Relaxed structures: Ba2LaSbO6

In Ba2LaSbO6, one O atom in 24 (4-fold site) was replaced by N, F or S. All runs used one cell of 40 atoms, in which the atoms and the lattice relaxed.

Ba2LaSbO6 (C2/m), relaxed in r2SCAN:
{"group": "C2/m", "cell": {"a": 10.553, "b": 6.094, "c": 6.152, "beta": 125.24}, "sites": [["Ba", "4i", 0.248, 0, 0.744], ["La", "2a", 0, 0, 0], ["O", "4i", 0.2279, 0.5, 0.7864], ["O", "8j", 0.0313, 0.2688, 0.3047], ["Sb", "2d", 0, 0.5, 0.5]]}

Ba2LaSbO6 (C2/m), relaxed in PBEsol:
{"group": "C2/m", "cell": {"a": 10.481, "b": 6.056, "c": 6.126, "beta": 125.16}, "sites": [["Ba", "4i", 0.2476, 0, 0.742], ["La", "2a", 0, 0, 0], ["O", "4i", 0.2291, 0.5, 0.7943], ["O", "8j", 0.0355, 0.2668, 0.3078], ["Sb", "2d", 0, 0.5, 0.5]]}

Ba2LaSbO6 (C2/m), relaxed in HSE06:
{"group": "C2/m", "cell": {"a": 10.521, "b": 6.081, "c": 6.133, "beta": 125.18}, "sites": [["Ba", "4i", 0.2478, 0, 0.7431], ["La", "2a", 0, 0, 0], ["O", "4i", 0.2277, 0.5, 0.7878], ["O", "8j", 0.0324, 0.2689, 0.3059], ["Sb", "2d", 0, 0.5, 0.5]]}

N substituting for O (4-fold site) in Ba2LaSbO6 (C2/m), 1 in 24, spin-polarized, relaxed in r2SCAN:
40
Lattice="6.1431 -6.126 -0.0434 6.154 6.1374 0.0446 -6.1303 0.0566 8.6198" pbc="T T T"
La 6.139 -6.112 -0.022
Sb 3.07 -3.064 -0.012
O 7.736 -4.388 0.14
O 7.75 1.732 0.204
O 1.74 -1.591 0.287
O 7.894 -1.57 0.273
O 3.415 -3.18 1.955
O 3.381 2.974 1.986
Ba 6.176 -3.057 2.135
Ba 3.092 0.041 2.136
Ba 9.18 0.031 2.143
Ba 6.138 3.031 2.176
O 5.859 0.129 2.336
O -0.372 0.204 2.347
O 1.277 -1.508 3.942
O 7.43 -1.488 4.053
O 1.616 1.246 4.12
O 7.678 1.326 4.141
La 3.048 -2.996 4.285
Sb 0.038 0 4.299
Sb 6.156 0.041 4.313
La 3.084 3.086 4.333
O -1.461 -1.343 4.469
O 4.626 -1.233 4.483
O 4.892 1.565 4.587
N -1.248 1.546 4.673
O 0.364 -0.112 6.275
O 6.462 -0.061 6.29
Ba -0.018 -2.992 6.445
Ba -3.066 0.013 6.458
Ba 3.111 0.053 6.472
Ba 0.012 3.226 6.513
O 2.762 -2.88 6.625
O 2.764 3.232 6.682
O -1.738 1.654 8.348
O 4.415 1.656 8.337
O -1.589 -1.663 8.433
O -1.579 4.472 8.478
Sb 3.082 -2.993 8.592
La 0.012 0.069 8.601

N substituting for O (4-fold site) in Ba2LaSbO6 (C2/m), 1 in 24, spin-polarized, relaxed in PBEsol:
40
Lattice="6.1301 -6.0829 -0.0116 6.128 6.0809 0.0485 -6.0859 0.0435 8.552" pbc="T T T"
La 6.125 -6.071 0.005
Sb 3.06 -3.042 0.001
O 1.647 -1.643 0.319
O 7.78 -1.634 0.307
O 1.673 1.619 0.286
O 7.805 1.61 0.321
O 3.48 -3.072 1.965
O 3.443 3.039 1.988
Ba 3.072 -0.008 2.117
Ba 9.136 -0.023 2.144
Ba 6.187 -3.079 2.173
Ba 6.143 2.974 2.189
O 5.779 0.068 2.334
O -0.441 0.15 2.322
O 1.311 -1.5 3.906
O 7.445 -1.493 4.03
O 1.601 1.267 3.991
O 7.645 1.333 4.043
La 3.063 -2.992 4.275
Sb 0.047 -0.002 4.274
Sb 6.149 0.024 4.308
La 3.086 3.05 4.311
O -1.417 -1.377 4.543
O 4.643 -1.273 4.572
O 4.864 1.535 4.602
N -1.251 1.525 4.652
O 0.449 -0.058 6.249
O 6.531 -0.033 6.282
Ba -0.009 -2.963 6.402
Ba -3.019 0.037 6.424
Ba 3.137 0.075 6.455
Ba 0 3.197 6.451
O 2.714 -2.974 6.59
O 2.694 3.101 6.635
O -1.646 -1.566 8.278
O 4.491 -1.563 8.3
O -1.619 1.688 8.282
O 4.509 1.684 8.274
Sb 3.102 -2.992 8.56
La 0.036 0.047 8.556

N substituting for O (4-fold site) in Ba2LaSbO6 (C2/m), 1 in 24, spin-polarized, relaxed in HSE06:
40
Lattice="6.1279 -6.1174 -0.0448 6.1323 6.1222 0.0467 -6.1116 0.0623 8.5963" pbc="T T T"
La 6.124 -6.101 -0.022
Sb 3.061 -3.058 -0.013
O 7.711 -4.377 0.15
O 7.722 1.731 0.214
O 1.74 -1.584 0.288
O 7.878 -1.567 0.282
O 3.414 -3.172 1.948
O 3.382 2.965 1.981
Ba 6.159 -3.058 2.128
Ba 3.08 0.044 2.128
Ba 9.152 0.032 2.138
Ba 6.119 3.014 2.168
O 5.831 0.128 2.332
O -0.375 0.206 2.344
O 1.262 -1.517 3.926
O 7.398 -1.497 4.036
O 1.62 1.23 4.106
O 7.665 1.308 4.121
La 3.036 -2.987 4.273
Sb 0.04 -0.003 4.289
Sb 6.138 0.039 4.301
La 3.074 3.077 4.322
O -1.467 -1.328 4.466
O 4.605 -1.223 4.481
O 4.889 1.568 4.581
N -1.234 1.55 4.663
O 0.372 -0.123 6.258
O 6.453 -0.067 6.272
Ba -0.022 -2.976 6.429
Ba -3.054 0.013 6.436
Ba 3.103 0.049 6.456
Ba 0.01 3.237 6.495
O 2.743 -2.872 6.608
O 2.746 3.229 6.666
O -1.74 1.651 8.319
O 4.395 1.653 8.31
O -1.58 -1.66 8.402
O -1.571 4.462 8.447
Sb 3.075 -2.985 8.568
La 0.014 0.072 8.576

F substituting for O (4-fold site) in Ba2LaSbO6 (C2/m), 1 in 24, relaxed in r2SCAN (doubtful: the result may have an error that comes from the set-up or the analysis):
40
Lattice="6.14 -6.1773 -0.0596 6.1355 6.1734 0.0322 -6.1396 0.0664 8.6839" pbc="T T T"
O 7.681 -4.379 -0.023
Sb 3.084 -3.092 -0.019
La 0.001 0.017 0.03
O 7.686 1.794 0.04
O 1.782 -1.58 0.243
O 7.918 -1.579 0.309
O 3.327 -3.302 1.963
Ba 6.168 -3.051 2.049
O 3.303 2.883 1.974
Ba 9.188 0.018 2.146
Ba 3.125 0.065 2.126
Ba 6.086 2.973 2.076
O 5.963 0.172 2.319
O -0.329 0.372 2.289
O 1.156 -1.645 3.846
O 7.318 -1.6 4.092
La 2.974 -2.98 4.288
O 4.526 -1.182 4.349
Sb 0.072 -0.065 4.306
Sb 6.147 0.02 4.308
O 1.754 1.188 4.269
O 7.776 1.211 4.27
La 3.08 3.106 4.342
O -1.698 -1.17 4.379
O 4.972 1.63 4.532
F -1.429 1.816 5.128
O 6.328 -0.126 6.301
O 0.369 -0.363 6.359
Ba -0.025 -3.055 6.531
Ba -3.1 0.012 6.5
Ba 3.107 0.047 6.494
Ba 0.063 3.294 6.64
O 2.771 -2.77 6.655
O 2.864 3.341 6.713
O -1.781 1.647 8.393
O 4.363 1.643 8.375
Sb 3.06 -3.012 8.618
O -1.535 -1.728 8.638
La 0.013 0.056 8.615
O -1.545 4.452 8.638

F substituting for O (4-fold site) in Ba2LaSbO6 (C2/m), 1 in 24, relaxed in PBEsol (doubtful: the result may have an error that comes from the set-up or the analysis):
40
Lattice="6.0914 -6.1469 -0.0649 6.092 6.148 0.0384 -6.0929 0.072 8.6393" pbc="T T T"
O 7.572 -4.325 -0.03
Sb 3.06 -3.076 -0.022
La -0.001 0.017 0.035
O 7.582 1.819 0.039
O 1.792 -1.528 0.26
O 7.883 -1.53 0.321
O 3.314 -3.308 1.963
Ba 6.124 -3.032 2.022
O 3.284 2.844 1.982
Ba 9.123 0.039 2.145
Ba 3.101 0.072 2.129
Ba 6.038 2.955 2.066
O 5.905 0.195 2.296
O -0.343 0.418 2.272
O 1.14 -1.667 3.803
O 7.244 -1.618 4.056
La 2.958 -2.97 4.263
O 4.451 -1.151 4.329
O -1.733 -1.133 4.348
Sb 0.068 -0.063 4.282
Sb 6.099 0.027 4.291
O 1.766 1.178 4.26
O 7.753 1.198 4.253
La 3.056 3.099 4.324
O 4.947 1.662 4.532
F -1.37 1.815 5.082
O 0.367 -0.376 6.339
O 6.294 -0.136 6.288
Ba -0.024 -3.032 6.504
Ba -3.078 0.008 6.461
Ba 3.077 0.039 6.451
O 2.752 -2.736 6.602
Ba 0.069 3.292 6.617
O 2.831 3.367 6.669
O -1.789 1.605 8.338
O 4.306 1.605 8.306
Sb 3.038 -2.992 8.573
O -1.473 -1.743 8.593
La 0.014 0.065 8.573
O -1.482 4.41 8.607

F substituting for O (4-fold site) in Ba2LaSbO6 (C2/m), 1 in 24, relaxed in HSE06 (doubtful: the result may have an error that comes from the set-up or the analysis):
40
Lattice="6.1283 -6.1731 -0.0644 6.11 6.1555 0.0286 -6.1271 0.0741 8.6704" pbc="T T T"
O 7.645 -4.36 -0.024
Sb 3.078 -3.089 -0.023
La 0.001 0.018 0.032
O 7.644 1.801 0.034
O 1.796 -1.565 0.239
O 7.913 -1.574 0.308
O 3.321 -3.302 1.954
Ba 6.153 -3.053 2.028
O 3.292 2.87 1.969
Ba 9.162 0.016 2.142
Ba 3.12 0.07 2.121
Ba 6.06 2.952 2.063
O 5.939 0.169 2.311
O -0.326 0.369 2.285
O 1.139 -1.657 3.84
O 7.278 -1.614 4.077
La 2.962 -2.975 4.275
O 4.496 -1.167 4.336
Sb 0.072 -0.072 4.295
Sb 6.124 0.014 4.295
O 1.754 1.171 4.261
O 7.758 1.187 4.254
La 3.065 3.095 4.332
O -1.706 -1.153 4.37
O 4.967 1.631 4.521
F -1.423 1.832 5.116
O 0.363 -0.369 6.344
O 6.308 -0.135 6.281
Ba -0.026 -3.047 6.527
Ba -3.098 0.012 6.48
Ba 3.091 0.035 6.476
O 2.758 -2.766 6.643
Ba 0.058 3.301 6.63
O 2.845 3.338 6.698
O -1.801 1.633 8.382
O 4.325 1.625 8.352
Sb 3.049 -3.01 8.6
O -1.517 -1.74 8.621
La 0.009 0.056 8.594
O -1.534 4.428 8.62
